Relaxed structures: Si3N4

The amount of O in Si3N4 was varied, by putting it in place of one N atom in cells of 56, 28 and 14 atoms. In each cell the atoms and the lattice relaxed.

O substituting for N in Si3N4 (I-43d), 3.12% O, relaxed in r2SCAN (VASP):
{"group": "R3", "cell": {"a": 9.126, "c": 22.321}, "sites": [["N", "3a", 0, 0, 0.1083], ["N", "3a", 0, 0, 0.2338], ["N", "3a", 0, 0, 0.359], ["N", "3a", 0, 0, 0.4844], ["N", "3a", 0, 0, 0.6097], ["N", "3a", 0, 0, 0.7362], ["N", "3a", 0, 0, 0.9824], ["N", "9b", 0.1452, 0.3544, 0.4637], ["N", "9b", 0.1456, 0.7913, 0.0886], ["N", "9b", 0.1458, 0.3543, 0.7134], ["N", "9b", 0.1458, 0.7917, 0.5889], ["N", "9b", 0.1459, 0.7917, 0.8383], ["N", "9b", 0.146, 0.3542, 0.2137], ["N", "9b", 0.1462, 0.7919, 0.3388], ["N", "9b", 0.1465, 0.3547, 0.9635], ["O", "3a", 0, 0, 0.8587], ["Si", "9b", 0.1596, 0.7102, 0.5208], ["Si", "9b", 0.1656, 0.4584, 0.6459], ["Si", "9b", 0.1662, 0.4584, 0.3958], ["Si", "9b", 0.1665, 0.4587, 0.8959], ["Si", "9b", 0.1667, 0.7077, 0.021], ["Si", "9b", 0.1668, 0.7077, 0.7704], ["Si", "9b", 0.1676, 0.7089, 0.2712], ["Si", "9b", 0.1676, 0.4584, 0.1459]]}

O substituting for N in Si3N4 (I-43d), 6.25% O, spin-polarized, relaxed in r2SCAN (VASP):
{"group": "R3", "cell": {"a": 9.143, "c": 11.163}, "sites": [["N", "3a", 0, 0, 0.0352], ["N", "3a", 0, 0, 0.5292], ["N", "3a", 0, 0, 0.7834], ["N", "9b", 0.145, 0.354, 0.8217], ["N", "9b", 0.1455, 0.7909, 0.5727], ["N", "9b", 0.1459, 0.7908, 0.0725], ["N", "9b", 0.146, 0.355, 0.3229], ["O", "3a", 0, 0, 0.2839], ["Si", "9b", 0.1597, 0.4502, 0.9578], ["Si", "9b", 0.1661, 0.7076, 0.2084], ["Si", "9b", 0.1666, 0.7079, 0.7083], ["Si", "9b", 0.1679, 0.4595, 0.4586]]}

O substituting for N in Si3N4 (I-43d), 12.5% O, relaxed in r2SCAN (VASP):
{"group": "R3", "cell": {"a": 9.176, "c": 5.585}, "sites": [["N", "3a", 0, 0, 0.5639], ["N", "9b", 0.0214, 0.5421, 0.4772], ["N", "9b", 0.022, 0.4792, 0.9783], ["O", "3a", 0, 0, 0.0717], ["Si", "9b", 0.0403, 0.2076, 0.583], ["Si", "9b", 0.0427, 0.8277, 0.0829]]}
